Relaxed structures: Co2GeO4

One point defect at a time was put into Co2GeO4: Ge vacancy; Co-on-Ge antisite. The perfect cell has 28 atoms. Its lattice was held, and the atoms relaxed.

A neutral Co-on-Ge antisite in Co2GeO4 (Fd-3m), 28-atom cell, spin-polarized, relaxed in r2SCAN (VASP) (doubtful: the run may have ended in a false, metastable or unconverged electronic or spin state):
{"group": "P-4m2", "cell": {"a": 5.85, "c": 8.273}, "sites": [["Co", "1d", 0, 0, 0.5], ["Co", "4j", 0, 0.2489, 0.8757], ["Co", "4k", 0.2358, 0.5, 0.6293], ["Ge", "1b", 0.5, 0.5, 0], ["Ge", "2g", 0, 0.5, 0.2542], ["O", "4j", 0, 0.2532, 0.1258], ["O", "4j", 0, 0.2605, 0.6377], ["O", "4k", 0.2501, 0.5, 0.879], ["O", "4k", 0.2511, 0.5, 0.3767]]}

A neutral Co-on-Ge antisite in Co2GeO4 (Fd-3m), 28-atom cell, spin-polarized, relaxed in PBEsol (Quantum ESPRESSO):
{"group": "P-4m2", "cell": {"a": 5.833, "c": 8.249}, "sites": [["Co", "1d", 0, 0, 0.5], ["Co", "4j", 0, 0.2508, 0.8732], ["Co", "4k", 0.2356, 0.5, 0.6304], ["Ge", "1b", 0.5, 0.5, 0], ["Ge", "2g", 0, 0.5, 0.2551], ["O", "4j", 0, 0.2507, 0.1255], ["O", "4j", 0, 0.2576, 0.6326], ["O", "4k", 0.2487, 0.5, 0.8783], ["O", "4k", 0.2551, 0.5, 0.3772]]}
